Relaxed structures from a DFT study of interstitial Mo in ZnTe (F-43m)

They can include metastable forms and reference structures, such as a clean host or a free molecule. Learned potentials proposed many of the starting structures, and made any amorphous part.

A periodic cell (MoTe27Zn27, charge -1, atomic moments summing to 0.8 μB), relaxed in r2SCAN+rVV10:
55
Lattice="9.1221 0 -9.1221 0 9.1221 -9.1221 9.1221 9.1221 0" pbc="T T T"
Zn 12.035 12.087 -18.122
Te 10.637 10.359 -16.705
Te 13.634 13.735 -16.735
Te 16.662 16.691 -16.704
Zn 9.214 12.073 -15.306
Zn 9.093 6.1 -15.17
Zn 15.117 12.215 -15.202
Te 13.645 10.634 -13.696
Te 7.614 10.683 -13.701
Te 10.603 13.713 -13.703
Te 16.692 13.683 -13.655
Te 13.676 16.765 -13.659
Te 10.621 7.568 -13.615
Zn 9.116 9.174 -12.16
Zn 12.139 12.204 -12.214
Zn 9.127 3.107 -12.073
Zn 6.07 6.109 -12.139
Zn 12.181 6.102 -12.085
Zn 15.201 9.197 -12.139
Te 10.617 10.719 -10.655
Te 10.643 16.684 -10.683
Te 10.651 4.623 -10.589
Te 7.581 7.661 -10.632
Te 13.667 7.689 -10.622
Te 16.75 10.646 -10.594
Te 4.51 10.691 -10.6
Te 7.57 13.724 -10.65
Te 13.685 13.676 -10.644
Zn 6.154 3.105 -9.091
Zn 3.056 6.099 -9.127
Zn 15.135 6.104 -9.138
Zn 9.139 6.301 -9.086
Zn 6.054 9.18 -9.103
Zn 12.174 9.269 -9.118
Zn 9.099 12.231 -9.118
Zn 9.087 18.122 -9.143
Te 7.64 4.616 -7.566
Mo 10.618 4.767 -7.602
Te 4.606 7.568 -7.597
Te 10.66 7.845 -7.561
Te 7.557 10.723 -7.598
Te 13.715 10.729 -7.578
Te 10.636 13.72 -7.588
Zn 6.076 0.042 -6.072
Zn 3.056 3.111 -6.051
Zn 12.141 6.221 -6.063
Zn 6.144 6.103 -6.048
Zn 3.066 8.993 -6.033
Zn 9.094 9.262 -6.047
Te 4.577 4.615 -4.527
Te 7.596 7.684 -4.546
Te 10.643 10.733 -4.513
Zn 9.088 6.095 -3.088
Zn 3.022 0.047 -3.02
Zn 6.066 3.058 -3.026

A periodic cell (MoTe27Zn27, charge -1, atomic moments summing to 0.8 μB), relaxed in r2SCAN+rVV10:
55
Lattice="9.1221 0 -9.1221 0 9.1221 -9.1221 9.1221 9.1221 0" pbc="T T T"
Te 13.612 13.644 -16.823
Te 10.599 10.67 -16.743
Te 16.793 16.91 -16.652
Zn 9.181 6.272 -15.155
Zn 12.131 9.181 -15.228
Zn 15.008 12.153 -15.205
Te 13.623 16.751 -13.785
Te 7.596 10.674 -13.725
Te 10.597 13.743 -13.734
Te 16.666 13.723 -13.734
Te 10.716 7.659 -13.619
Te 13.623 10.631 -13.64
Zn 15.149 9.104 -12.154
Zn 9.106 9.177 -12.203
Zn 12.114 12.236 -12.214
Zn 18.21 12.215 -12.221
Zn 15.139 15.291 -12.227
Zn 12.229 6.115 -12.126
Te 10.614 4.592 -10.699
Te 7.562 7.649 -10.697
Te 10.688 10.631 -10.708
Te 4.476 10.652 -10.73
Te 16.676 10.7 -10.708
Te 7.499 13.652 -10.729
Te 13.641 13.747 -10.692
Te 10.544 16.753 -10.712
Te 13.739 7.557 -10.604
Zn 9.113 12.153 -9.341
Zn 9.086 0.097 -9.177
Zn 12.092 3.034 -9.162
Zn 9.1 6.127 -9.182
Zn 12.191 9.104 -9.199
Zn 6.015 9.19 -9.195
Zn 15.165 12.222 -9.172
Zn 12.105 15.294 -9.196
Mo 6.199 15.203 -9.013
Te 7.571 4.605 -7.653
Te 10.611 7.639 -7.662
Te 4.514 7.651 -7.652
Te 7.552 10.694 -7.66
Te 13.635 10.695 -7.664
Te 10.595 13.722 -7.674
Zn 7.635 13.754 -7.593
Zn 12.131 6.051 -6.193
Zn 9.085 9.166 -6.152
Zn 6.036 0.102 -6.112
Zn 9.092 3.088 -6.119
Zn 6.046 6.135 -6.125
Zn 12.12 12.212 -6.138
Te 4.525 4.589 -4.62
Te 7.565 7.649 -4.618
Te 10.596 10.678 -4.625
Zn 6.04 3.032 -3.118
Zn 9.015 6.054 -3.083
Zn 12.097 9.112 -3.114

A periodic cell (MoTe64Zn64, charge +2, atomic moments summing to 1.7 μB), relaxed in r2SCAN+rVV10:
129
Lattice="-12.1628 0 12.1628 0 12.1628 12.1628 -12.1628 12.1628 0" pbc="T T T"
Zn -0.017 0.023 0.02
Zn -3.022 3.028 0.02
Zn -6.045 6.049 0.013
Zn -9.154 9.167 0.013
Zn -3.022 0.021 3.025
Zn -0.018 3.028 3.024
Zn -6.067 3.056 3.039
Zn -3.04 6.075 3.048
Zn -12.156 9.139 3.042
Zn -9.132 12.167 3.049
Zn -9.117 6.093 3.054
Zn -6.087 9.122 3.054
Te -4.565 4.569 4.568
Te -7.601 7.604 4.565
Te -10.636 10.639 4.567
Te -13.682 13.686 4.567
Zn -6.026 0.055 6.03
Zn -9.118 3.062 6.087
Zn -3.036 3.058 6.071
Zn -12.147 6.095 6.085
Zn -6.082 6.094 6.086
Zn -0.001 6.053 6.054
Zn -9.117 9.125 6.084
Zn -3.051 9.123 6.09
Zn -15.19 9.165 6.051
Zn -12.15 12.172 6.072
Zn -6.084 12.156 6.089
Te -7.6 4.569 7.602
Te -10.636 7.604 7.603
Te -4.562 7.605 7.604
Te -13.678 10.64 7.6
Te -7.6 10.642 7.603
Te -16.72 13.698 7.606
Te -10.623 13.69 7.602
Te -13.677 16.739 7.606
Zn -12.162 3.053 9.135
Zn -6.086 3.064 9.119
Zn -9.118 6.088 9.121
Zn -3.051 6.095 9.12
Zn -12.15 9.122 9.116
Zn -6.082 9.125 9.12
Zn -15.198 12.171 9.098
Zn -9.114 12.156 9.119
Zn -3.043 12.163 9.134
Zn -12.2 15.165 9.093
Zn -9.172 0.047 9.173
Zn -15.188 6.046 9.16
Zn -18.203 9.237 9.152
Zn -9.252 18.125 9.275
Te -10.636 4.569 10.64
Te -13.68 7.602 10.637
Te -7.6 7.604 10.64
Te -10.636 10.639 10.639
Te -4.564 10.638 10.639
Te -19.764 13.697 10.643
Te -13.695 13.669 10.648
Te -7.595 13.689 10.63
Te -16.724 16.733 10.642
Te -13.673 19.77 10.63
Te -16.706 10.657 10.661
Te -10.716 16.637 10.712
Zn -9.132 3.059 12.168
Zn -12.153 6.079 12.165
Zn -6.082 6.097 12.151
Zn -15.194 9.102 12.172
Zn -9.113 9.124 12.152
Zn -3.042 9.137 12.159
Zn -18.271 12.174 12.166
Zn -12.156 12.155 12.156
Zn -6.067 12.168 12.158
Zn -15.213 15.211 12.156
Zn -9.09 15.172 12.194
Zn -12.187 18.274 12.188
Te -13.681 4.568 13.684
Te -16.73 7.602 13.686
Te -10.625 7.605 13.689
Te -19.764 10.638 13.686
Te -13.688 10.643 13.679
Te -7.597 10.636 13.687
Te -22.799 13.686 13.685
Te -16.723 13.67 13.672
Te -10.647 13.678 13.688
Te -4.562 13.685 13.685
Te -19.76 16.743 13.689
Te -13.683 16.718 13.683
Te -7.603 16.735 13.683
Te -16.734 19.771 13.693
Te -10.632 19.767 13.68
Te -13.682 22.803 13.684
Zn -9.152 6.054 15.206
Zn -12.189 9.096 15.178
Zn -6.057 9.16 15.209
Zn -15.211 12.158 15.209
Zn -9.096 12.183 15.188
Zn -18.278 15.168 15.166
Zn -12.156 15.214 15.212
Zn -15.177 18.275 15.179
Te -16.655 16.637 16.649
Te -13.679 7.602 16.74
Te -16.726 10.64 16.73
Te -10.689 10.674 16.675
Te -19.766 13.688 16.742
Te -13.68 13.679 16.72
Te -7.603 13.697 16.722
Te -22.817 16.713 16.714
Te -10.639 16.731 16.726
Te -13.682 19.769 16.732
Te -16.713 22.819 16.717
Te -19.752 19.746 16.803
Zn -18.091 18.122 18.118
Zn -9.189 9.277 18.187
Zn -21.307 15.219 18.223
Zn -12.175 12.183 18.266
Zn -15.171 15.175 18.278
Te -16.754 19.732 19.742
Te -19.777 22.862 19.747
Te -13.676 10.635 19.766
Te -16.735 13.688 19.771
Te -10.643 13.695 19.764
Te -13.679 16.736 19.764
Te -19.765 16.817 19.767
Te -22.731 19.744 19.779
Mo -19.754 19.787 19.775
Zn -12.158 9.161 21.31
Zn -18.221 15.22 21.307
Te -13.682 13.685 22.803
Te -16.711 16.713 22.819
Te -19.786 19.737 22.769
Te -22.813 22.82 22.817

A periodic cell (MoTe64Zn64), relaxed in r2SCAN+rVV10:
129
Lattice="-12.1628 0 12.1628 0 12.1628 12.1628 -12.1628 12.1628 0" pbc="T T T"
Zn -0.009 0.01 0.009
Zn -3.036 3.037 0.007
Zn -3.034 0.009 3.034
Zn -6.081 3.042 3.042
Zn -0.007 3.037 3.036
Zn -9.122 6.084 3.042
Zn -3.043 6.08 3.043
Zn -12.162 9.12 3.042
Zn -6.084 9.122 3.041
Zn -9.123 12.16 3.043
Te -4.562 4.56 4.563
Te -7.602 7.6 4.562
Te -10.643 10.639 4.563
Te -13.682 13.682 4.564
Zn -9.122 3.041 6.083
Zn -3.042 3.042 6.082
Zn -12.163 6.083 6.082
Zn -6.082 6.083 6.082
Zn -9.123 9.122 6.08
Zn -3.04 9.122 6.084
Zn -18.23 12.16 6.069
Zn -12.162 12.162 6.083
Zn -6.083 12.163 6.082
Te -7.601 4.56 7.602
Te -10.642 7.6 7.602
Te -4.561 7.6 7.603
Te -13.683 10.638 7.599
Te -7.602 10.639 7.602
Te -16.725 13.682 7.601
Te -10.639 13.681 7.599
Te -13.684 16.723 7.601
Zn -12.161 3.043 9.121
Zn -6.084 3.042 9.122
Zn -9.122 6.081 9.121
Zn -3.041 6.084 9.122
Zn -18.221 9.15 9.146
Zn -12.165 9.122 9.121
Zn -6.081 9.122 9.122
Zn -15.204 12.161 9.115
Zn -9.122 12.164 9.121
Zn -3.043 12.16 9.122
Zn -12.167 15.198 9.115
Zn -12.157 21.297 9.14
Zn -9.16 18.215 9.161
Te -10.641 4.56 10.642
Te -13.683 7.597 10.639
Te -7.601 7.6 10.642
Te -16.72 10.64 10.647
Te -10.641 10.639 10.641
Te -4.561 10.639 10.643
Te -19.766 13.682 10.641
Te -13.685 13.679 10.645
Te -7.598 13.681 10.64
Te -16.724 16.723 10.642
Te -13.684 19.764 10.642
Te -10.653 16.709 10.654
Zn -9.121 3.042 12.16
Zn -12.161 6.083 12.16
Zn -6.082 6.083 12.162
Zn -15.202 9.114 12.164
Zn -9.121 9.122 12.164
Zn -3.041 9.12 12.161
Zn -18.254 12.162 12.162
Zn -12.162 12.161 12.162
Zn -6.082 12.162 12.162
Zn -15.206 15.204 12.162
Zn -9.115 15.198 12.167
Zn -12.167 18.252 12.168
Zn -9.14 21.298 12.159
Te -13.683 4.563 13.683
Te -16.727 7.597 13.684
Te -10.639 7.597 13.684
Te -19.768 10.638 13.684
Te -13.683 10.641 13.684
Te -7.598 10.638 13.683
Te -22.802 13.682 13.685
Te -16.723 13.678 13.681
Te -10.643 13.679 13.687
Te -4.563 13.682 13.683
Te -19.766 16.723 13.682
Te -13.683 16.72 13.684
Te -7.6 16.723 13.685
Te -16.724 19.765 13.683
Te -10.642 19.764 13.686
Te -13.683 22.802 13.684
Zn -12.165 9.114 15.201
Zn -15.205 12.162 15.205
Zn -9.115 12.161 15.204
Zn -18.251 15.197 15.198
Zn -12.163 15.204 15.206
Zn -21.293 18.233 15.212
Zn -15.201 18.251 15.201
Zn -18.227 21.299 15.209
Te -13.683 7.596 16.728
Te -16.725 10.639 16.726
Te -10.645 10.639 16.721
Te -19.768 13.681 16.727
Te -13.68 13.678 16.724
Te -7.6 13.682 16.726
Te -22.811 16.717 16.718
Te -16.712 16.707 16.713
Te -10.641 16.723 16.726
Te -19.754 19.761 16.704
Te -13.682 19.765 16.726
Te -16.716 22.813 16.718
Zn -9.144 9.146 18.218
Zn -21.296 15.214 18.234
Zn -24.315 18.232 18.238
Zn -18.209 18.209 18.208
Zn -15.21 21.298 18.228
Zn -12.162 12.161 18.253
Zn -15.198 15.197 18.251
Te -13.683 10.637 19.769
Te -16.726 13.68 19.769
Te -10.64 13.682 19.767
Te -19.765 16.712 19.765
Te -13.682 16.724 19.767
Te -22.823 19.764 19.773
Mo -19.766 19.77 19.766
Te -16.707 19.762 19.753
Te -19.766 22.826 19.763
Zn -18.234 15.214 21.296
Zn -15.214 18.234 21.292
Zn -21.297 24.321 21.298
Te -13.684 13.682 22.804
Te -16.717 16.718 22.812
Te -19.775 19.764 22.827
Te -22.813 22.813 22.814
Zn -18.236 18.232 24.318

A periodic cell (MoTe64Zn64, charge +1, atomic moments summing to 0.9 μB), relaxed in r2SCAN+rVV10:
129
Lattice="-12.1628 0 12.1628 0 12.1628 12.1628 -12.1628 12.1628 0" pbc="T T T"
Zn -0.015 0.023 0.016
Zn -3.029 3.036 0.012
Zn -3.027 0.021 3.028
Zn -0.012 3.037 3.03
Zn -6.074 3.052 3.04
Zn -9.12 6.09 3.047
Zn -3.043 6.077 3.043
Zn -12.16 9.135 3.042
Zn -6.087 9.126 3.047
Zn -9.128 12.171 3.05
Te -4.564 4.566 4.566
Te -7.602 7.605 4.563
Te -10.64 10.643 4.565
Te -13.681 13.687 4.564
Zn -6.045 0.032 6.046
Zn -9.119 3.053 6.085
Zn -3.039 3.052 6.075
Zn -12.154 6.092 6.082
Zn -6.083 6.092 6.083
Zn -15.2 9.149 6.052
Zn -9.12 9.128 6.082
Zn -3.047 9.126 6.087
Zn -12.152 12.177 6.077
Zn -6.085 12.167 6.085
Te -7.601 4.566 7.602
Te -10.639 7.605 7.602
Te -4.562 7.605 7.603
Te -13.68 10.641 7.595
Te -7.601 10.646 7.602
Te -16.72 13.691 7.604
Te -10.623 13.698 7.597
Te -13.683 16.73 7.602
Zn -12.163 3.052 9.128
Zn -6.085 3.053 9.12
Zn -15.202 6.069 9.146
Zn -9.12 6.088 9.121
Zn -3.047 6.09 9.12
Zn -12.157 9.126 9.117
Zn -6.082 9.128 9.12
Zn -18.224 9.173 9.149
Zn -15.208 12.157 9.106
Zn -9.118 12.166 9.119
Zn -3.049 12.171 9.129
Zn -12.195 15.172 9.102
Zn -9.161 0.031 9.161
Zn -12.165 21.309 9.154
Zn -9.255 18.183 9.252
Te -10.639 4.566 10.64
Te -13.679 7.602 10.638
Te -7.601 7.605 10.64
Te -16.719 10.63 10.649
Te -10.637 10.643 10.638
Te -4.563 10.643 10.641
Te -19.764 13.691 10.645
Te -13.698 13.664 10.645
Te -7.595 13.698 10.624
Te -16.724 16.728 10.642
Te -13.685 19.766 10.644
Te -10.697 16.645 10.698
Zn -9.127 3.053 12.164
Zn -18.22 6.067 12.168
Zn -12.159 6.082 12.16
Zn -6.082 6.092 12.155
Zn -15.195 9.108 12.171
Zn -9.117 9.126 12.158
Zn -3.042 9.135 12.161
Zn -18.264 12.159 12.158
Zn -12.159 12.158 12.16
Zn -6.076 12.176 12.153
Zn -15.211 15.205 12.158
Zn -9.1 15.173 12.194
Zn -12.181 18.259 12.181
Zn -9.154 21.309 12.166
Te -13.682 4.567 13.683
Te -16.727 7.601 13.688
Te -10.637 7.603 13.68
Te -19.772 10.639 13.685
Te -13.683 10.642 13.684
Te -7.593 10.641 13.681
Te -22.801 13.688 13.686
Te -16.725 13.665 13.669
Te -10.643 13.665 13.698
Te -4.562 13.688 13.682
Te -19.765 16.735 13.683
Te -13.683 16.713 13.684
Te -7.601 16.73 13.684
Te -16.723 19.767 13.682
Te -10.643 19.766 13.686
Te -13.683 22.808 13.684
Zn -9.145 6.071 15.203
Zn -12.171 9.109 15.195
Zn -6.051 9.148 15.202
Zn -15.208 12.161 15.207
Zn -9.106 12.157 15.207
Zn -18.269 15.176 15.169
Zn -12.158 15.205 15.21
Zn -15.186 18.261 15.186
Te -13.688 7.602 16.728
Te -16.728 10.643 16.729
Te -10.647 10.63 16.72
Te -19.77 13.697 16.74
Te -13.668 13.666 16.725
Te -7.603 13.691 16.721
Te -16.668 16.644 16.669
Te -22.816 16.722 16.714
Te -10.641 16.727 16.725
Te -19.732 19.739 16.733
Te -13.681 19.767 16.724
Te -16.713 22.821 16.715
Zn -18.107 18.187 18.11
Zn -12.169 6.067 18.22
Zn -9.15 9.174 18.227
Zn -21.29 15.248 18.236
Zn -12.158 12.159 18.263
Zn -15.169 15.176 18.269
Te -16.729 19.739 19.734
Te -13.684 10.639 19.773
Te -16.738 13.695 19.77
Te -10.645 13.692 19.765
Te -13.681 16.734 19.767
Te -19.761 16.835 19.762
Te -22.803 19.735 19.796
Mo -19.764 19.788 19.765
Te -19.765 22.866 19.766
Zn -18.235 15.247 21.289
Te -13.685 13.687 22.803
Te -16.713 16.721 22.817
Te -19.797 19.734 22.802
Te -22.817 22.821 22.818

A periodic cell (MoTe64Zn64, charge +3, atomic moments summing to 2.6 μB), relaxed in r2SCAN+rVV10:
129
Lattice="-12.1628 0 12.1628 0 12.1628 12.1628 -12.1628 12.1628 0" pbc="T T T"
Zn -0.027 0.035 0.028
Zn -3.013 3.021 0.027
Zn -6.033 6.041 0.027
Zn -9.176 9.185 0.033
Zn -3.011 0.033 3.012
Zn -0.026 3.022 3.015
Zn -6.064 3.051 3.043
Zn -3.043 6.069 3.044
Zn -12.159 9.146 3.042
Zn -9.14 12.168 3.042
Zn -9.12 6.093 3.057
Zn -6.084 9.126 3.056
Te -4.563 4.567 4.565
Te -7.601 7.606 4.563
Te -10.641 10.645 4.562
Te -13.682 13.687 4.565
Zn -6.024 0.042 6.025
Zn -0.026 6.042 6.034
Zn -15.162 9.187 6.022
Zn -9.172 15.185 6.032
Zn -9.12 3.066 6.084
Zn -3.042 3.051 6.065
Zn -12.145 6.092 6.085
Zn -6.084 6.093 6.084
Zn -9.121 9.127 6.082
Zn -3.056 9.127 6.085
Zn -12.159 12.168 6.063
Zn -6.085 12.153 6.085
Te -7.601 4.566 7.603
Te -10.639 7.605 7.603
Te -4.562 7.606 7.603
Te -13.68 10.643 7.607
Te -7.601 10.643 7.603
Te -16.726 13.689 7.606
Te -10.638 13.684 7.604
Te -13.685 16.733 7.606
Zn -12.161 3.049 9.138
Zn -6.084 3.065 9.12
Zn -9.121 6.086 9.122
Zn -3.056 6.093 9.121
Zn -12.147 9.125 9.119
Zn -6.081 9.127 9.122
Zn -15.171 12.202 9.093
Zn -9.118 12.154 9.12
Zn -3.042 12.168 9.141
Zn -12.195 15.18 9.091
Zn -9.173 0.039 9.173
Zn -15.181 6.044 9.17
Zn -0.033 9.185 9.177
Zn -6.03 15.185 9.174
Zn -18.11 9.273 9.262
Zn -9.264 18.12 9.265
Te -10.64 4.562 10.642
Te -13.68 7.606 10.641
Te -7.601 7.605 10.64
Te -10.644 10.649 10.645
Te -4.56 10.645 10.642
Te -19.761 13.69 10.639
Te -13.682 13.688 10.648
Te -7.602 13.684 10.641
Te -16.72 16.725 10.646
Te -13.685 19.766 10.641
Te -16.646 10.722 10.722
Te -10.716 16.652 10.719
Zn -6.084 6.092 12.146
Zn -9.118 9.126 12.146
Zn -9.137 3.049 12.161
Zn -12.157 6.069 12.159
Zn -15.169 9.097 12.196
Zn -3.042 9.146 12.16
Zn -18.275 12.206 12.196
Zn -12.157 12.167 12.156
Zn -6.062 12.167 12.161
Zn -15.207 15.216 12.159
Zn -9.089 15.18 12.196
Zn -12.195 18.282 12.196
Te -13.682 4.569 13.684
Te -16.725 7.607 13.686
Te -10.638 7.608 13.681
Te -19.761 10.644 13.686
Te -7.606 10.642 13.682
Te -13.682 10.654 13.683
Te -22.801 13.687 13.684
Te -16.718 13.689 13.684
Te -10.647 13.688 13.683
Te -4.564 13.687 13.684
Te -19.762 16.734 13.682
Te -13.683 16.723 13.683
Te -7.604 16.732 13.687
Te -16.724 19.763 13.68
Te -10.64 19.766 13.686
Te -13.681 22.804 13.683
Zn -9.169 6.044 15.181
Zn -12.196 9.097 15.169
Zn -6.021 9.187 15.164
Zn -15.209 12.167 15.208
Zn -9.091 12.204 15.171
Zn -18.276 15.18 15.17
Zn -12.159 15.217 15.207
Zn -15.172 18.278 15.173
Te -10.721 10.724 16.646
Te -13.685 7.608 16.727
Te -16.721 10.649 16.722
Te -19.762 13.685 16.728
Te -13.684 13.689 16.718
Te -7.605 13.69 16.727
Te -22.825 16.711 16.705
Te -16.651 16.652 16.652
Te -10.645 16.725 16.721
Te -13.679 19.763 16.726
Te -16.7 22.832 16.702
Te -19.758 19.773 16.782
Zn -9.262 9.274 18.111
Zn -18.104 18.12 18.106
Zn -12.196 12.206 18.275
Zn -15.169 15.18 18.277
Te -13.684 10.643 19.762
Te -16.726 13.685 19.763
Te -10.638 13.69 19.762
Te -13.681 16.734 19.764
Te -19.764 16.787 19.767
Te -22.748 19.768 19.77
Mo -19.764 19.767 19.765
Te -16.779 19.774 19.76
Te -19.761 22.753 19.764
Te -13.682 13.687 22.802
Te -16.701 16.709 22.828
Te -19.767 19.768 22.75
Te -22.824 22.833 22.826

A periodic cell (MoTe27Zn27, charge +3, net moment 3 μB), relaxed in HSE06:
55
Lattice="9.1221 0 -9.1221 0 9.1221 -9.1221 9.1221 9.1221 0" pbc="T T T"
Te 10.632 10.627 -16.736
Te 13.693 13.674 -16.651
Te 16.731 16.727 -16.731
Te 10.655 7.589 -13.677
Te 7.595 10.649 -13.676
Te 13.684 10.709 -13.683
Te 10.716 13.675 -13.675
Mo 13.682 13.671 -13.685
Te 16.65 13.673 -13.694
Te 13.681 16.646 -13.686
Zn 9.121 9.122 -12.225
Zn 6.216 6.229 -12.026
Zn 12.018 12.029 -12.017
Te 10.652 4.557 -10.653
Te 13.676 7.588 -10.656
Te 4.568 10.649 -10.651
Te 7.593 13.669 -10.651
Te 13.672 13.671 -10.717
Te 7.675 7.662 -10.567
Te 10.576 10.563 -10.579
Te 16.734 10.627 -10.633
Te 10.636 16.727 -10.636
Zn 6.125 3.001 -9.108
Zn 9.122 6.007 -9.122
Zn 2.992 6.135 -9.093
Zn 6.016 9.123 -9.122
Zn 12.226 9.123 -9.122
Zn 9.123 12.216 -9.122
Zn 9.123 18.241 -9.122
Te 10.568 7.659 -7.679
Te 7.665 10.563 -7.669
Te 7.592 4.557 -7.592
Te 4.567 7.588 -7.589
Te 13.675 10.648 -7.595
Te 10.65 13.669 -7.594
Zn 12.028 6.231 -6.217
Zn 6.23 12.03 -6.224
Zn 6.131 0.031 -6.129
Zn 9.113 3.002 -6.122
Zn 3.056 3.057 -6.067
Zn 0.03 6.136 -6.13
Zn 6.07 6.068 -6.069
Zn 2.999 9.112 -6.124
Zn 9.124 9.122 -6.021
Te 4.561 4.557 -4.562
Te 7.589 7.588 -4.57
Te 10.649 10.648 -4.571
Zn 6.069 3.058 -3.054
Zn 3.054 6.068 -3.053
Zn 2.994 0.031 -2.993
Zn 0.015 3.001 -2.998
Zn 9.093 6.137 -2.99
Zn 6.128 9.108 -2.995
Zn 3.001 3.002 -0.011
Zn 6.133 6.137 -0.029

A periodic cell (MoTe27Zn27, charge +2, net moment 2 μB), relaxed in HSE06:
55
Lattice="9.1221 0 -9.1221 0 9.1221 -9.1221 9.1221 9.1221 0" pbc="T T T"
Zn 12.142 12.144 -18.229
Te 10.634 10.629 -16.732
Te 16.729 16.729 -16.725
Te 13.702 13.662 -16.637
Zn 12.146 9.144 -15.219
Zn 9.138 12.144 -15.224
Te 10.658 7.595 -13.683
Te 7.605 10.659 -13.676
Te 13.684 10.735 -13.682
Te 16.688 13.647 -13.714
Te 10.729 13.662 -13.666
Mo 13.696 13.698 -13.671
Te 13.665 16.743 -13.701
Zn 9.097 9.096 -12.215
Zn 6.125 6.183 -12.125
Zn 15.225 9.141 -12.144
Zn 12.028 12.034 -12.004
Te 13.687 7.594 -10.652
Te 13.65 13.646 -10.684
Te 10.657 4.551 -10.648
Te 7.618 7.596 -10.624
Te 10.566 10.544 -10.585
Te 16.734 10.63 -10.633
Te 4.567 10.659 -10.641
Te 7.599 13.684 -10.646
Te 10.641 16.729 -10.638
Zn 6.115 3.012 -9.115
Zn 9.107 6.017 -9.138
Zn 3.011 6.122 -9.107
Zn 15.231 6.117 -9.12
Zn 6.027 9.097 -9.146
Zn 12.21 9.109 -9.113
Zn 9.12 12.201 -9.124
Zn 9.123 18.24 -9.122
Te 10.582 7.617 -7.665
Te 7.656 10.546 -7.678
Te 7.597 4.551 -7.588
Te 4.56 7.595 -7.586
Te 13.673 10.651 -7.603
Te 10.644 13.675 -7.601
Zn 12.084 6.237 -6.159
Zn 6.244 12.036 -6.211
Zn 6.128 0.044 -6.123
Zn 3.05 3.06 -6.073
Zn 0.017 6.123 -6.111
Zn 6.077 6.078 -6.071
Zn 9.132 9.108 -6.039
Te 4.561 4.56 -4.562
Te 7.594 7.593 -4.56
Te 10.641 10.65 -4.574
Zn 2.998 0.044 -2.996
Zn 0.01 3.01 -3.008
Zn 6.076 3.063 -3.046
Zn 3.052 6.078 -3.045
Zn 9.125 6.117 -3.016

A periodic cell (MoTe27Zn27, charge +1, net moment 1 μB), relaxed in HSE06:
55
Lattice="9.1221 0 -9.1221 0 9.1221 -9.1221 9.1221 9.1221 0" pbc="T T T"
Zn 12.155 12.166 -18.229
Te 10.64 10.649 -16.727
Te 13.728 13.653 -16.687
Te 16.733 16.734 -16.731
Zn 12.166 9.18 -15.199
Zn 9.136 12.164 -15.212
Te 10.659 7.597 -13.707
Te 7.604 10.653 -13.686
Te 13.685 10.776 -13.683
Te 16.689 13.649 -13.726
Mo 13.683 13.719 -13.684
Te 13.683 16.75 -13.685
Te 10.675 13.654 -13.642
Zn 9.099 9.089 -12.208
Zn 15.205 9.177 -12.164
Zn 18.234 12.162 -12.154
Zn 6.112 6.131 -12.135
Zn 9.128 15.223 -12.136
Zn 12.019 12.088 -12.021
Te 10.656 4.549 -10.657
Te 13.708 7.597 -10.66
Te 13.641 13.65 -10.677
Te 7.613 7.58 -10.631
Te 10.582 10.533 -10.585
Te 16.727 10.649 -10.64
Te 4.556 10.653 -10.641
Te 7.604 13.68 -10.642
Te 10.635 16.734 -10.635
Zn 9.124 0.019 -9.121
Zn 6.092 3.04 -9.133
Zn 9.12 6.034 -9.124
Zn 6.034 9.089 -9.146
Zn 12.208 9.089 -9.1
Zn 9.123 12.177 -9.123
Zn 6.11 15.222 -9.116
Zn 12.137 15.22 -9.127
Te 7.662 10.531 -7.666
Te 7.588 4.549 -7.589
Te 4.535 7.597 -7.585
Te 10.628 7.579 -7.619
Te 13.684 10.651 -7.605
Te 10.64 13.678 -7.604
Zn 6.229 12.084 -6.225
Zn 6.112 0.025 -6.11
Zn 3.046 3.054 -6.077
Zn 6.075 6.09 -6.074
Zn 12.13 6.138 -6.109
Zn 9.118 15.22 -6.105
Zn 9.146 9.089 -6.039
Te 4.561 4.56 -4.562
Te 10.639 10.651 -4.562
Te 7.585 7.598 -4.539
Zn 3.012 0.024 -3.013
Zn 6.078 3.055 -3.043
Zn 3.05 6.09 -3.047

A periodic cell (MoTe27Zn27), relaxed in HSE06:
55
Lattice="9.1221 0 -9.1221 0 9.1221 -9.1221 9.1221 9.1221 0" pbc="T T T"
Zn 12.167 12.164 -18.225
Zn 15.219 15.21 -18.229
Te 10.642 10.643 -16.724
Te 13.702 13.68 -16.717
Te 16.729 16.729 -16.731
Zn 12.16 9.147 -15.204
Zn 9.145 12.166 -15.196
Zn 18.227 15.208 -15.217
Zn 15.21 18.236 -15.21
Te 10.647 7.589 -13.702
Te 7.598 10.644 -13.694
Te 13.687 10.653 -13.683
Te 10.653 13.687 -13.666
Mo 13.683 13.696 -13.681
Te 16.713 13.679 -13.7
Te 13.68 16.726 -13.685
Zn 12.164 6.086 -12.162
Zn 9.119 9.116 -12.188
Zn 15.208 9.145 -12.158
Zn 18.224 12.161 -12.168
Zn 12.153 18.238 -12.156
Zn 6.102 6.116 -12.141
Zn 12.12 12.128 -12.112
Zn 9.137 15.213 -12.149
Te 10.648 4.538 -10.652
Te 7.612 7.598 -10.637
Te 13.702 7.589 -10.648
Te 4.552 10.642 -10.647
Te 10.622 10.607 -10.624
Te 16.725 10.64 -10.641
Te 7.603 13.688 -10.644
Te 13.669 13.685 -10.645
Te 10.634 16.73 -10.635
Zn 9.123 0.013 -9.119
Zn 9.12 6.054 -9.124
Zn 6.059 9.114 -9.128
Zn 12.188 9.115 -9.12
Zn 9.123 12.179 -9.124
Zn 15.201 12.161 -9.138
Zn 12.148 15.212 -9.133
Te 7.595 4.538 -7.593
Te 4.543 7.593 -7.596
Te 10.631 7.598 -7.619
Te 7.623 10.604 -7.625
Te 13.69 10.641 -7.599
Te 10.64 13.685 -7.602
Zn 3.042 3.047 -6.08
Zn 6.084 6.088 -6.081
Zn 12.14 6.117 -6.11
Zn 9.128 9.113 -6.061
Zn 6.131 12.119 -6.128
Te 4.562 4.559 -4.562
Te 10.643 10.641 -4.556
Te 7.597 7.593 -4.544
Zn 6.083 3.048 -3.04
